WRuIr2 (I4/mmm)

This crystal was modelled from WRuNi2 (I4/mmm) by replacing Ni by Ir.

Method
We optimised the atoms and lattice with plane-wave r2SCAN, keeping the symmetry. For comparison we relaxed it with PBEsol.

Computing times, on virtual CPUs of a shared AMD EPYC server
Method | k-points | One run
r2SCAN | 14×14×14 | 64 s on 1 CPU
PBEsol | 14×14×14 | 36 s on 1 CPU
r2SCAN+rVV10 | 14×14×14 | 33 s on 1 CPU
HSE06 | 11×11×11 | 39 s on 8 CPUs
PBEsol+DMFT (w2dynamics) | 16×16×16 | not given
One run is the wall time to compute the 4-atom cell from scratch, at fixed geometry with those k-points, plus any analysis of its bands, orbitals and charges, which differs between methods. DMFT's k-points and times are for primitive cells, which can have fewer atoms, and one run covers its bands and all the iterations of its loop.

The plasma energy is the unscreened one, from the bands' slopes on the Fermi surface, which was sampled on a fine grid of its own, and not on the k-mesh. It is not the plasmon's energy, which is shifted by transitions between bands. Among metals that have been measured, Drude fits to optical data mostly come within 10% of such values for simple and noble metals. They are up to about 40% lower for transition metals and their compounds, and lower still for strongly correlated ones. The mean over directions is a root mean square. Spin-orbit coupling can matter with Ir and W: in tests on metals with 5d elements, it lowered the plasma energy by 5% typically and 17% at most. The resistivity is only the part that phonons cause in a perfect, ordered crystal, by the Boltzmann equation with harmonic phonons and no thermal expansion. In tests, half of 74 compounds measured 1.1 to 2 times r2SCAN's value, or 1.2 to 2.1 times PBEsol's, in part from their defects. A quarter measured more, carbides often several times as much, and a few about a third less than was computed. Spin-orbit coupling is left out, and can matter with Ir or W: in tests with Ta, W, Re, Ir and Pt, leaving it out put the resistivity 4 to 36% low. The mean over directions is the inverse of the mean conductivity, and is near a polycrystal's value.

Structure
data_WRuIr2
_symmetry_space_group_name_H-M 'I4/mmm'
_symmetry_Int_Tables_number 139
_cell_length_a 3.854
_cell_length_b 3.854
_cell_length_c 7.729
_cell_angle_alpha 90
_cell_angle_beta 90
_cell_angle_gamma 90
loop_
_atom_site_label
_atom_site_fract_x
_atom_site_fract_y
_atom_site_fract_z
Ir1 0 0.5 0.25
Ru1 0 0 0.5
W1 0 0 0

Properties
Property | Method and value
Formation energy (eV/atom) | r2SCAN gives −0.236, PBEsol gives −0.232
Volume per atom (Å³) | r2SCAN gives 14.35, PBEsol gives 14.19
Resistivity from phonons at 300 K (mean over directions), in μΩ cm | r2SCAN gives 17.0, PBEsol gives 15.5
Drude plasma energy (mean over directions), in eV | r2SCAN gives 5.87, PBEsol gives 5.95

It has no band gap in r2SCAN, and the states at the Fermi level are mainly Ru d, Ir d and W d. It has none in HSE06 either. Dynamical mean-field theory (PBEsol+DMFT in w2dynamics; U = 4.7 eV and J = 0.62 eV on Ru d) describes the paramagnet at 600 K. Such results depend on U and J. The paramagnet is a Fermi liquid. It has a mass enhancement of 1.1 and no large unscreened d moment.

Stability
At 0 K, r2SCAN finds no imaginary vibration in a supercell of 500 atoms.